Relaxed structures from a DFT study of Hf on B's site in BAs (F-43m)

They can include metastable forms and reference structures, such as a clean host or a free molecule. Learned potentials proposed many of the starting structures, and made any amorphous part.

A periodic cell (As27B26Hf, charge +1), relaxed in r2SCAN:
54
Lattice="-7.1767 0 7.1767 0 7.1767 7.1767 -7.1767 7.1767 0" pbc="T T T"
Hf -0.582 0.577 0.621
B -7.125 4.694 2.437
B -4.69 7.123 2.441
As -3.567 3.57 3.555
As -5.96 5.961 3.57
As -8.331 8.338 3.58
B -2.372 2.378 4.747
B -4.823 0.004 4.819
B -9.559 4.786 4.774
B -4.762 4.764 4.764
B -7.143 7.148 4.777
As -10.735 8.357 5.944
As -8.352 10.74 5.944
As -5.962 3.576 5.951
As -8.358 5.972 5.962
As -3.574 5.963 5.951
As -5.968 8.363 5.964
B -4.697 2.438 7.117
B -2.432 4.701 7.119
B -7.145 4.779 7.145
B -4.774 7.149 7.145
B -9.549 7.171 7.162
B -7.168 9.552 7.163
As -8.342 3.589 8.324
As -10.74 5.961 8.341
As -3.585 8.348 8.324
As -5.959 10.745 8.341
As -10.757 10.762 8.348
As -5.968 5.973 8.352
As -8.361 8.364 8.355
As -12.806 8.514 8.514
As -8.512 12.815 8.511
B -9.551 4.759 9.545
B -7.164 7.169 9.548
B -4.757 9.556 9.545
B -4.781 4.785 9.559
B -14.29 9.591 9.582
B -9.553 9.557 9.557
B -9.589 14.3 9.584
As -8.356 5.961 10.73
As -5.958 8.361 10.731
As -10.753 8.355 10.758
As -13.15 10.809 10.793
As -8.352 10.756 10.758
As -10.807 13.155 10.795
B -9.603 7.137 11.877
B -7.138 9.605 11.878
B -7.174 4.827 11.995
B -11.959 9.563 11.951
As -8.504 8.504 12.835
As -10.806 10.81 13.132
As -13.275 13.284 13.252
B -9.596 9.6 14.268
B -12.004 12.007 14.337

A periodic cell (As27B26Hf, charge -1), relaxed in r2SCAN:
54
Lattice="-7.1767 0 7.1767 0 7.1767 7.1767 -7.1767 7.1767 0" pbc="T T T"
B -2.418 4.76 2.412
B -4.768 7.18 2.444
B -7.176 9.567 2.436
As -3.615 3.556 3.599
As -5.999 5.976 3.587
As -8.386 8.356 3.59
B -9.584 4.779 4.812
B -4.798 4.795 4.787
B -7.188 7.171 4.801
B -2.439 7.157 4.805
B -9.557 9.556 4.793
B -4.793 9.56 4.805
B -7.201 11.9 4.79
Hf -6.024 1.123 6.025
As -5.962 3.715 6.049
As -8.388 5.975 5.996
As -3.606 5.959 5.991
As -5.994 8.365 5.989
As -8.402 10.754 5.99
As -10.61 8.433 6.091
B -7.208 4.794 7.225
B -9.554 7.154 7.236
B -4.801 7.165 7.19
B -7.194 9.558 7.191
B -2.43 9.554 7.189
B -4.788 11.923 7.178
B -9.571 11.968 7.212
B -11.845 9.671 7.285
As -8.351 13.208 8.314
As -8.388 3.556 8.386
As -10.79 5.966 8.381
As -5.999 5.967 8.385
As -8.389 8.358 8.389
As -3.594 8.359 8.382
As -10.727 10.817 8.435
As -5.994 10.766 8.377
As -13.135 8.381 8.493
B -7.239 7.127 9.54
B -4.793 9.559 9.531
B -9.569 9.559 9.606
B -11.978 11.961 9.607
B -7.209 11.977 9.558
B -9.574 14.324 9.576
As -6.032 8.34 10.556
As -8.404 5.949 10.789
As -10.763 8.36 10.796
As -13.174 10.754 10.788
As -8.379 10.785 10.758
As -10.769 13.153 10.766
B -4.892 7.067 11.819
B -7.245 9.537 11.84
As -10.771 10.751 13.174
As -13.261 12.981 13.215
As -8.513 8.271 13.257

A periodic cell (As27B26Hf, charge -1, atomic moments summing to 1.2 μB), relaxed in r2SCAN:
54
Lattice="-7.1767 0 7.1767 0 7.1767 7.1767 -7.1767 7.1767 0" pbc="T T T"
B -2.407 4.77 2.409
B -4.777 7.174 2.441
B -7.182 9.575 2.441
As -3.604 3.573 3.594
As -5.996 5.97 3.587
As -8.385 8.359 3.586
B -4.781 4.809 4.783
B -7.187 7.169 4.799
B -2.449 7.159 4.796
B -9.547 9.572 4.783
B -4.796 9.559 4.802
B -7.196 11.908 4.799
As -5.977 3.743 5.997
As -8.384 5.971 5.994
As -3.598 5.96 5.992
As -10.616 8.37 5.995
As -5.992 8.363 5.991
As -8.395 10.757 5.992
Hf -6.075 1.109 6.068
B -7.21 4.801 7.219
B -9.553 7.147 7.22
B -4.797 7.166 7.191
B -11.893 9.639 7.231
B -7.19 9.558 7.191
B -2.438 9.566 7.185
B -4.785 11.917 7.184
B -9.577 11.955 7.215
As -8.345 13.188 8.327
As -8.385 3.563 8.38
As -10.789 5.97 8.381
As -5.996 5.97 8.386
As -8.386 8.36 8.386
As -3.593 8.36 8.384
As -10.751 10.779 8.409
As -5.996 10.762 8.384
As -13.196 8.335 8.522
B -4.787 9.567 9.55
B -7.216 7.141 9.562
B -9.58 9.551 9.597
B -11.983 11.952 9.597
B -7.213 11.965 9.571
B -9.568 14.319 9.572
As -6.004 8.35 10.613
As -8.392 5.963 10.793
As -10.774 8.354 10.785
As -13.178 10.757 10.786
As -8.386 10.775 10.757
As -10.759 13.147 10.759
B -7.264 9.586 11.906
B -11.935 14.289 11.907
B -9.584 11.948 11.985
As -8.545 8.297 13.213
As -10.778 10.752 13.174
As -13.236 12.989 13.222

A periodic cell (As27B26Hf, charge -3), relaxed in r2SCAN:
54
Lattice="-7.1767 0 7.1767 0 7.1767 7.1767 -7.1767 7.1767 0" pbc="T T T"
B -4.766 2.421 2.393
B -7.182 4.79 2.431
B -9.571 7.172 2.431
As -3.57 3.611 3.591
As -5.967 5.981 3.599
As -8.376 8.39 3.599
B -7.155 2.441 4.798
B -9.558 4.797 4.801
B -4.808 4.762 4.805
B -11.905 7.214 4.795
B -7.17 7.187 4.8
B -9.603 9.547 4.806
B -4.772 9.579 4.812
As -5.961 3.582 5.995
As -8.362 5.991 5.995
Hf -1.149 5.997 5.98
As -10.767 8.398 5.995
As -5.973 8.389 5.997
As -3.74 5.86 6.074
As -8.531 10.622 6.085
B -9.555 2.426 7.163
B -11.921 4.807 7.167
B -7.16 4.794 7.197
B -9.556 7.196 7.197
B -4.789 7.184 7.201
B -11.977 9.554 7.245
B -7.176 9.579 7.192
B -9.73 11.823 7.298
As -8.363 3.587 8.389
As -10.76 5.994 8.392
As -5.956 5.999 8.381
As -13.208 8.314 8.368
As -8.349 8.405 8.379
As -3.561 8.38 8.361
As -5.977 10.805 8.356
As -10.819 10.721 8.474
As -8.359 13.172 8.469
B -7.111 7.248 9.521
B -9.547 4.802 9.572
B -11.953 7.204 9.602
B -14.325 9.572 9.598
B -9.561 9.564 9.621
B -11.969 11.966 9.621
As -8.281 6.05 10.562
As -10.744 8.362 10.786
As -5.949 8.411 10.77
As -13.162 10.779 10.782
As -8.349 10.77 10.786
As -10.763 13.183 10.787
B -6.949 4.973 11.826
B -9.422 7.33 11.857
As -8.276 8.527 13.181
As -10.754 10.777 13.18
As -12.991 13.251 13.165

A periodic cell (As27B26Hf, charge -3, atomic moments summing to 1.1 μB), relaxed in r2SCAN:
54
Lattice="-7.1767 0 7.1767 0 7.1767 7.1767 -7.1767 7.1767 0" pbc="T T T"
B -4.762 2.418 2.405
B -7.177 4.785 2.44
B -9.564 7.174 2.432
As -3.559 3.616 3.602
As -5.968 5.989 3.594
As -8.364 8.389 3.591
B -7.161 2.438 4.8
B -9.558 4.798 4.804
B -4.802 4.783 4.803
B -11.901 7.205 4.792
B -7.167 7.189 4.8
B -9.572 9.552 4.806
B -4.779 9.582 4.812
As -5.961 3.591 5.991
As -3.717 5.919 6.046
As -8.364 5.992 5.995
Hf -1.149 5.983 5.99
As -10.758 8.4 5.991
As -5.971 8.389 6.002
As -8.478 10.613 6.092
B -9.558 2.427 7.177
B -11.927 4.802 7.178
B -7.161 4.797 7.192
B -9.557 7.196 7.194
B -4.788 7.188 7.214
B -11.976 9.556 7.223
B -7.166 9.563 7.222
B -9.679 11.847 7.313
As -13.211 8.32 8.332
As -8.363 3.589 8.384
As -10.764 5.993 8.386
As -5.962 5.998 8.386
As -8.354 8.393 8.387
As -3.559 8.383 8.378
As -10.82 10.725 8.437
As -5.971 10.797 8.376
As -8.385 13.131 8.5
B -7.128 7.232 9.534
B -9.552 4.803 9.552
B -11.965 7.211 9.583
B -14.318 9.571 9.584
B -9.565 9.572 9.609
B -11.964 11.966 9.612
As -8.319 6.041 10.585
As -10.761 8.374 10.775
As -5.952 8.402 10.776
As -13.158 10.78 10.776
As -8.354 10.769 10.787
As -10.758 13.179 10.781
B -6.967 4.964 11.81
B -9.467 7.325 11.848
As -8.303 8.514 13.187
As -10.757 10.777 13.181
As -12.989 13.251 13.181

A periodic cell (As27B26Hf, charge -2, atomic moments summing to 0.6 μB), relaxed in r2SCAN:
54
Lattice="-7.1767 0 7.1767 0 7.1767 7.1767 -7.1767 7.1767 0" pbc="T T T"
B -4.76 2.426 2.403
B -7.178 4.786 2.435
B -9.57 7.174 2.432
As -3.561 3.618 3.599
As -5.969 5.992 3.595
As -8.365 8.388 3.595
B -7.158 2.442 4.796
B -9.558 4.797 4.802
B -4.803 4.782 4.802
B -11.899 7.21 4.789
B -7.169 7.188 4.801
B -9.578 9.553 4.803
B -4.775 9.581 4.812
As -5.961 3.59 5.995
As -8.363 5.993 5.992
Hf -1.138 6.001 6.008
As -10.759 8.399 5.994
As -5.973 8.388 5.997
As -3.733 5.914 6.075
As -8.483 10.614 6.097
B -9.559 2.43 7.17
B -11.921 4.801 7.172
B -7.161 4.798 7.194
B -9.555 7.194 7.194
B -4.796 7.199 7.22
B -11.978 9.553 7.23
B -7.161 9.565 7.215
B -9.706 11.838 7.296
As -13.21 8.317 8.344
As -8.359 3.588 8.384
As -10.762 5.996 8.386
As -5.96 5.998 8.386
As -8.351 8.395 8.385
As -3.561 8.387 8.374
As -5.97 10.802 8.368
As -10.823 10.716 8.451
As -8.375 13.153 8.476
B -7.114 7.243 9.533
B -9.55 4.801 9.552
B -11.961 7.209 9.584
B -14.322 9.569 9.584
B -9.56 9.567 9.613
B -11.965 11.966 9.613
As -8.307 6.044 10.565
As -10.761 8.37 10.775
As -5.946 8.41 10.779
As -13.159 10.771 10.773
As -8.354 10.771 10.786
As -10.758 13.179 10.784
B -6.989 4.939 11.822
B -9.474 7.287 11.848
As -8.289 8.523 13.195
As -10.755 10.777 13.174
As -12.983 13.253 13.179

A periodic cell (As27B26Hf, atomic moments summing to 0.6 μB), relaxed in r2SCAN:
54
Lattice="-7.1767 0 7.1767 0 7.1767 7.1767 -7.1767 7.1767 0" pbc="T T T"
Hf -0.822 0.803 0.778
As -3.56 3.562 3.542
As -5.949 5.955 3.554
As -8.329 8.345 3.604
B -9.549 4.775 4.776
B -4.754 4.758 4.76
B -7.134 7.14 4.771
B -9.554 9.553 4.759
As -5.952 3.562 5.946
As -3.563 5.954 5.943
As -8.351 5.967 5.96
As -10.746 8.358 5.955
As -5.963 8.356 5.958
As -8.353 10.749 5.951
B -7.131 4.776 7.143
B -4.777 7.133 7.138
B -9.6 11.885 7.148
B -9.545 7.167 7.159
B -7.163 9.549 7.158
B -11.881 9.605 7.15
As -8.317 3.614 8.324
As -10.745 5.961 8.334
As -5.96 5.961 8.348
As -3.629 8.328 8.316
As -5.952 10.746 8.333
As -8.357 8.361 8.352
As -10.755 10.762 8.354
As -12.876 8.461 8.471
As -8.456 12.857 8.478
B -9.549 4.758 9.533
B -7.158 7.162 9.542
B -4.758 9.552 9.537
B -11.873 7.141 9.599
B -14.265 9.614 9.61
B -9.549 9.556 9.555
B -7.126 11.87 9.597
B -11.948 11.961 9.569
B -9.614 14.278 9.592
As -8.351 5.953 10.726
As -10.753 8.355 10.748
As -5.947 8.352 10.725
As -8.344 10.756 10.747
As -13.14 10.811 10.806
As -10.8 13.153 10.809
B -9.596 7.141 11.865
B -7.13 9.593 11.859
B -11.945 9.56 11.955
B -14.337 12.003 11.998
B -11.999 14.341 12.001
As -8.461 8.475 12.809
As -10.785 10.796 13.141
As -13.279 13.281 13.262
B -9.578 9.568 14.24
B -11.999 12.005 14.315

A periodic cell (As27B26Hf, charge +2, atomic moments summing to 0.8 μB), relaxed in r2SCAN:
54
Lattice="-7.1767 0 7.1767 0 7.1767 7.1767 -7.1767 7.1767 0" pbc="T T T"
Hf -0.563 0.568 0.636
As -3.57 3.575 3.56
As -5.965 5.967 3.572
As -8.334 8.342 3.586
B -2.377 2.382 4.741
B -4.768 4.769 4.754
B -7.147 7.152 4.771
As -3.587 5.968 5.95
As -5.967 3.588 5.951
As -8.361 5.974 5.966
As -10.735 8.359 5.95
As -5.97 8.365 5.967
As -8.354 10.741 5.95
B -4.701 2.446 7.094
B -2.442 4.704 7.094
B -7.149 4.783 7.143
B -4.778 7.154 7.143
B -9.549 7.172 7.158
B -7.168 9.554 7.159
As -8.339 3.593 8.335
As -10.738 5.964 8.347
As -3.588 8.347 8.335
As -5.961 10.745 8.347
As -5.971 5.977 8.359
As -8.361 8.365 8.359
As -10.761 10.765 8.369
As -12.788 8.564 8.535
As -8.561 12.794 8.529
B -9.551 4.763 9.548
B -7.167 7.172 9.547
B -4.76 9.558 9.548
B -4.787 4.793 9.562
B -11.875 7.128 9.602
B -14.288 9.603 9.584
B -9.552 9.555 9.553
B -7.13 11.878 9.599
B -9.597 14.299 9.583
As -8.357 5.966 10.74
As -5.962 8.363 10.739
As -10.755 8.363 10.769
As -13.149 10.819 10.815
As -8.359 10.757 10.769
As -10.814 13.156 10.815
B -9.606 7.138 11.879
B -7.139 9.606 11.88
B -7.176 4.839 12
B -4.833 7.184 11.999
B -11.955 9.57 11.954
B -9.565 11.959 11.952
As -8.501 8.499 12.849
As -10.801 10.807 13.15
As -13.279 13.289 13.284
B -9.587 9.59 14.272
B -12.001 12.007 14.34

A periodic cell (As27B26Hf, atomic moments summing to 0.6 μB), relaxed in r2SCAN:
54
Lattice="-7.1767 0 7.1767 0 7.1767 7.1767 -7.1767 7.1767 0" pbc="T T T"
B -2.402 4.772 2.41
B -4.767 7.171 2.447
B -7.185 9.578 2.448
As -3.603 3.571 3.591
As -6.002 5.973 3.583
As -8.385 8.351 3.586
B -4.79 4.801 4.775
B -7.186 7.169 4.798
B -2.449 7.154 4.798
B -9.55 9.565 4.776
B -4.795 9.559 4.806
B -7.197 11.907 4.797
As -5.98 3.716 6.001
As -8.384 5.972 5.989
As -3.608 5.958 5.99
As -10.628 8.379 6.009
As -5.993 8.363 5.989
As -8.396 10.752 5.991
Hf -6.073 1.109 6.064
B -7.208 4.793 7.218
B -9.557 7.147 7.222
B -4.8 7.165 7.189
B -7.191 9.558 7.189
B -2.44 9.565 7.2
B -4.781 11.915 7.194
B -9.582 11.954 7.205
B -11.875 9.636 7.253
As -8.361 13.188 8.316
As -8.386 3.562 8.385
As -10.786 5.966 8.385
As -5.995 5.969 8.383
As -8.387 8.361 8.383
As -3.599 8.356 8.384
As -10.742 10.794 8.42
As -5.998 10.761 8.38
As -13.16 8.368 8.531
B -4.785 9.57 9.538
B -7.22 7.14 9.554
B -9.577 9.551 9.596
B -11.986 11.956 9.6
B -7.212 11.972 9.558
B -9.572 14.321 9.569
As -6.006 8.364 10.595
As -8.396 10.791 10.748
As -8.391 5.962 10.795
As -10.769 8.361 10.792
As -13.173 10.758 10.792
As -10.757 13.143 10.759
B -4.777 7.115 11.889
B -7.249 9.586 11.866
B -9.587 11.95 11.987
As -10.775 10.75 13.176
As -13.241 12.983 13.241
As -8.545 8.279 13.252

A periodic cell (As27B26Hf, charge -1), relaxed in r2SCAN:
54
Lattice="-7.1767 0 7.1767 0 7.1767 7.1767 -7.1767 7.1767 0" pbc="T T T"
Hf -1.109 1.149 1.074
As -3.566 3.581 3.527
As -5.959 5.985 3.544
As -8.278 8.417 3.676
B -4.762 4.779 4.748
B -2.379 2.406 4.768
B -9.538 4.787 4.773
B -7.125 7.167 4.783
As -5.961 3.579 5.944
As -3.567 5.976 5.932
As -10.748 8.38 5.949
As -5.962 8.379 5.949
As -8.351 10.782 5.943
As -8.345 5.988 5.958
B -2.492 9.496 7.033
B -7.118 4.813 7.143
B -4.814 7.137 7.11
B -2.399 4.753 7.15
B -9.546 7.189 7.152
B -11.901 9.603 7.16
B -7.163 9.578 7.151
As -10.755 5.99 8.33
As -5.957 5.978 8.344
As -3.781 8.336 8.295
As -8.353 8.381 8.347
As -10.741 10.777 8.346
As -5.967 10.792 8.33
As -8.356 13.021 8.325
As -8.244 3.744 8.398
As -13.011 8.416 8.375
B -9.556 4.809 9.536
B -2.518 7.124 9.526
B -7.158 7.181 9.545
B -4.804 9.59 9.537
B -11.912 7.199 9.567
B -9.547 9.577 9.551
B -7.17 11.939 9.561
B -11.921 11.984 9.555
B -14.221 9.712 9.658
As -8.359 5.977 10.732
As -10.742 8.379 10.743
As -5.952 8.38 10.735
As -8.347 10.768 10.744
As -13.089 10.842 10.813
As -10.763 13.17 10.777
B -9.566 7.171 11.888
B -7.157 9.576 11.898
B -7.138 4.827 11.965
B -11.923 9.583 11.956
B -11.955 14.347 11.956
As -8.286 8.291 12.944
As -10.756 10.79 13.146
As -13.213 13.253 13.182
B -11.969 12.001 14.29

A periodic cell (As27B26Hf, charge -1, atomic moments summing to 1.1 μB), relaxed in r2SCAN:
54
Lattice="-7.1767 0 7.1767 0 7.1767 7.1767 -7.1767 7.1767 0" pbc="T T T"
Hf -1.05 1.084 1.05
As -3.565 3.593 3.547
As -5.961 5.989 3.552
As -8.356 8.356 3.711
B -2.386 2.414 4.78
B -9.547 4.79 4.763
B -4.762 4.791 4.758
B -7.129 7.163 4.792
As -5.954 3.585 5.943
As -3.558 5.987 5.948
As -10.749 8.379 5.942
As -8.348 10.78 5.944
As -8.35 5.988 5.954
As -5.959 8.379 5.955
B -7.127 4.819 7.131
B -4.79 7.16 7.134
B -11.89 9.599 7.146
B -9.549 7.189 7.154
B -7.161 9.577 7.155
B -9.572 11.925 7.155
As -8.343 3.746 8.309
As -10.761 5.992 8.337
As -5.957 5.985 8.343
As -12.965 8.396 8.341
As -8.355 8.38 8.348
As -3.705 8.364 8.316
As -10.744 10.771 8.339
As -5.961 10.785 8.335
As -8.353 12.997 8.345
B -9.565 4.817 9.548
B -4.765 4.788 9.542
B -7.156 7.184 9.544
B -4.786 9.587 9.546
B -11.908 7.193 9.573
B -9.551 9.576 9.55
B -14.259 9.652 9.588
B -7.163 11.93 9.576
B -9.619 14.308 9.616
As -8.354 5.981 10.736
As -10.747 8.376 10.742
As -5.951 8.378 10.734
As -8.348 10.767 10.743
As -13.134 10.809 10.77
As -10.781 13.156 10.77
B -9.567 7.187 11.893
B -11.943 9.577 11.941
B -7.152 9.588 11.892
B -14.313 11.993 11.958
B -11.959 14.341 11.956
As -8.319 8.347 12.947
As -10.774 10.805 13.129
As -13.215 13.247 13.184
B -9.592 9.63 14.241
B -11.974 12.003 14.293

A periodic cell (As27B26Hf, charge -2, atomic moments summing to 0.6 μB), relaxed in r2SCAN:
54
Lattice="-7.1767 0 7.1767 0 7.1767 7.1767 -7.1767 7.1767 0" pbc="T T T"
Hf -6.083 6.044 1.139
As -3.622 3.614 3.552
As -8.387 8.38 3.569
As -5.89 6.127 3.726
B -2.42 2.411 4.764
B -9.583 4.808 4.795
B -4.786 4.805 4.795
B -7.205 7.213 4.804
As -8.402 10.785 5.95
As -5.991 3.601 5.965
As -8.384 6.002 5.973
As -3.598 5.994 5.962
As -10.789 8.387 5.968
As -6.004 8.386 5.963
B -7.235 9.531 7.121
B -4.828 11.898 7.097
B -4.781 2.437 7.189
B -7.187 4.8 7.174
B -2.467 4.775 7.155
B -9.559 7.22 7.164
B -4.8 7.191 7.171
As -6.058 10.576 8.309
As -8.556 13.144 8.335
As -8.385 3.596 8.364
As -5.992 5.999 8.367
As -10.636 6.079 8.392
As -8.396 8.395 8.362
As -3.587 8.386 8.36
As -13.159 8.51 8.395
As -10.777 10.778 8.363
B -7.346 11.796 9.465
B -7.177 2.44 9.597
B -9.563 4.804 9.567
B -4.798 4.801 9.572
B -7.192 7.195 9.566
B -2.436 7.172 9.584
B -9.559 9.611 9.579
B -4.797 9.559 9.561
B -11.848 7.301 9.694
As -8.393 6.001 10.762
As -10.707 8.442 10.817
As -5.991 8.397 10.763
As -13.175 10.79 10.771
As -8.377 10.767 10.79
As -10.78 13.179 10.766
B -7.193 4.8 11.924
B -4.792 7.182 11.925
B -9.553 7.221 11.99
B -11.969 9.604 11.978
B -7.21 9.571 11.981
As -13.244 13.243 12.999
As -8.295 8.312 13.218
As -10.765 10.776 13.171
B -9.554 9.562 14.318

A periodic cell (As27B26Hf, charge -2, atomic moments summing to 1.6 μB), relaxed in r2SCAN:
54
Lattice="-7.1767 0 7.1767 0 7.1767 7.1767 -7.1767 7.1767 0" pbc="T T T"
Hf -6.091 6.096 1.102
As -3.611 3.613 3.563
As -8.382 8.383 3.571
As -5.996 5.992 3.703
B -2.407 2.412 4.778
B -9.586 4.805 4.792
B -4.789 4.79 4.801
B -7.202 7.203 4.804
B -4.802 9.59 4.792
As -5.993 3.599 5.965
As -8.388 6.003 5.976
As -3.598 5.995 5.963
As -10.788 8.393 5.966
As -6 8.39 5.975
As -8.39 10.793 5.967
B -4.777 2.456 7.169
B -7.188 4.8 7.173
B -2.453 4.782 7.168
B -9.56 7.218 7.162
B -4.797 7.191 7.174
B -7.217 9.561 7.16
As -10.663 6.01 8.343
As -6.01 10.667 8.342
As -8.388 3.593 8.36
As -5.994 5.995 8.367
As -8.39 8.392 8.357
As -3.593 8.391 8.361
As -13.136 8.563 8.383
As -10.776 10.78 8.356
As -8.559 13.145 8.377
B -7.185 2.444 9.592
B -9.567 4.799 9.564
B -4.796 4.8 9.572
B -7.192 7.194 9.565
B -2.441 7.189 9.592
B -11.905 7.291 9.635
B -9.584 9.585 9.567
B -4.798 9.571 9.563
B -7.291 11.909 9.633
As -8.396 5.998 10.756
As -10.741 8.4 10.799
As -5.995 8.399 10.756
As -8.4 10.744 10.798
As -13.181 10.784 10.765
As -10.781 13.183 10.765
B -7.193 4.792 11.915
B -4.786 7.198 11.913
B -9.558 7.217 11.984
B -7.216 9.56 11.984
As -13.189 13.194 12.968
As -8.298 8.299 13.22
As -10.756 10.76 13.154
B -9.552 9.554 14.314
B -11.934 11.934 14.254

A periodic cell (As27B26Hf, charge -3), relaxed in r2SCAN:
54
Lattice="-7.1767 0 7.1767 0 7.1767 7.1767 -7.1767 7.1767 0" pbc="T T T"
Hf -6.078 6.005 1.183
As -3.618 3.615 3.553
As -8.383 8.372 3.566
As -5.846 6.151 3.736
B -2.416 2.406 4.763
B -9.592 4.799 4.805
B -4.775 4.81 4.796
B -7.196 7.202 4.798
As -8.395 10.784 5.949
As -5.987 3.602 5.961
As -8.386 5.999 5.964
As -3.597 5.99 5.955
As -10.782 8.385 5.968
As -6.008 8.383 5.954
B -11.916 4.828 7.119
B -2.478 4.775 7.143
B -7.222 9.527 7.117
B -4.787 2.429 7.191
B -7.186 4.801 7.171
B -9.55 7.214 7.162
B -4.803 7.188 7.165
As -6.114 10.575 8.346
As -8.55 13.109 8.331
As -8.384 3.596 8.367
As -5.993 6 8.367
As -10.612 6.051 8.357
As -8.39 8.4 8.361
As -3.592 8.385 8.359
As -13.19 8.502 8.382
As -10.781 10.775 8.358
B -7.426 11.739 9.415
B -7.176 2.447 9.6
B -9.556 4.804 9.572
B -4.798 4.801 9.57
B -7.191 7.198 9.568
B -2.43 7.158 9.576
B -9.554 9.617 9.58
B -4.806 9.569 9.56
B -11.857 7.297 9.692
As -8.39 6.003 10.766
As -10.709 8.444 10.796
As -5.988 8.399 10.766
As -13.177 10.801 10.778
As -8.389 10.769 10.799
As -10.777 13.179 10.767
B -7.185 4.815 11.938
B -4.785 7.185 11.926
B -9.557 7.226 11.984
B -11.975 9.602 11.975
B -7.213 9.573 11.985
As -13.255 13.278 13.014
As -8.294 8.31 13.221
As -10.78 10.783 13.183
B -9.56 9.563 14.321

A periodic cell (As27B26Hf, charge -3, atomic moments summing to 1.1 μB), relaxed in r2SCAN:
54
Lattice="-7.1767 0 7.1767 0 7.1767 7.1767 -7.1767 7.1767 0" pbc="T T T"
Hf -6.069 6.021 1.159
As -3.629 3.622 3.548
As -8.385 8.381 3.569
As -5.907 6.12 3.709
B -2.422 2.415 4.766
B -9.586 4.805 4.801
B -4.801 4.811 4.79
B -7.193 7.219 4.808
As -5.992 3.603 5.961
As -8.387 6.011 5.973
As -3.603 5.991 5.955
As -10.793 8.396 5.965
As -6.005 8.39 5.968
As -8.395 10.789 5.953
B -2.469 4.774 7.149
B -7.226 9.54 7.131
B -4.79 2.443 7.185
B -7.19 4.802 7.173
B -9.562 7.228 7.167
B -4.799 7.191 7.17
As -6.062 10.609 8.325
As -8.561 13.118 8.343
As -8.385 3.596 8.367
As -10.65 6.038 8.357
As -5.993 5.998 8.369
As -8.393 8.401 8.354
As -3.591 8.388 8.362
As -13.142 8.524 8.408
As -10.778 10.775 8.36
B -7.373 11.776 9.461
B -7.18 2.444 9.597
B -9.565 4.805 9.564
B -4.796 4.8 9.576
B -7.195 7.198 9.566
B -2.429 7.173 9.583
B -9.562 9.606 9.582
B -4.809 9.564 9.557
B -11.87 7.316 9.68
As -8.392 5.997 10.762
As -10.709 8.422 10.806
As -5.992 8.399 10.761
As -13.175 10.789 10.775
As -8.383 10.763 10.796
As -10.776 13.184 10.769
B -7.183 4.803 11.932
B -4.789 7.196 11.92
B -9.55 7.218 11.992
B -11.968 9.594 11.976
B -7.215 9.567 11.985
As -13.201 13.221 13
As -8.29 8.3 13.228
As -10.766 10.775 13.168
B -9.554 9.559 14.318
B -11.953 11.932 14.278

A periodic cell (As27B26Hf, atomic moments summing to 0.6 μB), relaxed in r2SCAN:
54
Lattice="-7.1767 0 7.1767 0 7.1767 7.1767 -7.1767 7.1767 0" pbc="T T T"
Hf -6.138 6.136 1.052
B -4.777 2.385 2.394
As -3.596 3.601 3.572
As -8.385 8.388 3.573
As -6.006 5.986 3.699
B -2.401 2.407 4.786
B -9.596 4.808 4.794
B -4.778 4.783 4.8
B -7.212 7.209 4.805
B -4.811 9.594 4.79
As -5.997 3.598 5.971
As -8.385 5.994 5.977
As -3.596 6.001 5.971
As -10.782 8.391 5.968
As -5.994 8.385 5.978
As -8.385 10.792 5.97
B -4.766 2.452 7.172
B -7.184 4.8 7.176
B -2.448 4.773 7.174
B -9.55 7.222 7.154
B -4.798 7.187 7.176
B -7.216 9.56 7.16
As -8.385 3.594 8.353
As -10.623 6.02 8.363
As -5.992 5.995 8.367
As -8.387 8.391 8.369
As -3.59 8.385 8.352
As -13.164 8.568 8.368
As -6.027 10.644 8.379
As -10.778 10.781 8.365
As -8.555 13.156 8.386
B -7.191 2.448 9.594
B -9.553 4.781 9.574
B -4.799 4.801 9.569
B -7.188 7.192 9.566
B -2.443 7.19 9.597
B -11.874 7.252 9.604
B -9.587 9.583 9.567
B -7.261 11.878 9.636
As -8.396 6.001 10.756
As -10.747 8.405 10.805
As -5.996 8.398 10.754
As -8.415 10.737 10.815
As -13.177 10.789 10.76
As -10.784 13.178 10.761
B -7.199 4.788 11.91
B -4.777 7.203 11.91
B -9.567 7.211 11.977
B -7.208 9.564 11.98
As -13.212 13.219 12.943
As -8.325 8.325 13.199
As -10.764 10.759 13.155
B -9.56 9.562 14.315
B -11.936 11.967 14.258
